Crystal record: Nb3Ti2N5 (I4/mmm)

This crystal was built from Nb3V2N5 (I4/mmm; itself made from NbN by substitution) by replacing V by Ti.

How was it computed?
Quantum ESPRESSO relaxed the cell in PBEsol, with PseudoDojo 0.4.1 norm-conserving PBEsol pseudopotentials, cutoffs of 80 Ry for the orbitals and 320 Ry for the density, and Gaussian smearing of 0.1 eV. A copy was also relaxed with the machine-learned potential PET-OMat-S.

Computing times, on virtual CPUs of a shared server
Method | k-points | One run
PBEsol (Quantum ESPRESSO) | 10×10×10 | 4.2 min on 8 CPUs
PET-OMat-S | n/a | under 1 s on 1 CPU
One run is the wall time to compute the 10-atom cell from scratch, at fixed geometry with those k-points, plus any analysis of its bands, orbitals and charges, which differs between methods.

The density of states is a broadened average over interpolated bands, and can be 20% or more from the value at the Fermi level itself.

What does the calculation predict?
Method | Formation energy (eV/atom) | Volume per atom (Å³) | Bulk modulus (GPa) | Density of states at E_F (states/eV per atom)
PBEsol | −1.518 | 10.06 | n/a | 0.43
PET-OMat-S | −1.267 | 10.53 | 281 | n/a

It has no band gap in PBEsol, and the states at the Fermi level are mainly Nb d and Ti d.

What is known of its stability?
At 0 K, PET-OMat-S finds it unstable, with imaginary vibration in a supercell of 40 atoms (down to 116i cm⁻¹).

Where are the atoms?
The crystal is tetragonal (I4/mmm). Its primitive cell in POSCAR format:
Nb3Ti2N5
1.0
0 -3.0519 0
-3.0519 0 0
1.5259 -1.5259 -10.8031
N Ti Nb
5 2 3
Direct
0.8989 0.1011 0.2022
0.3055 0.6945 0.3891
0.6945 0.3055 0.6109
0.1011 0.8989 0.7978
0.5 0.5 0
0.5963 0.4037 0.8075
0.4037 0.5963 0.1925
0.7976 0.2024 0.4048
0.2024 0.7976 0.5952
0 0 0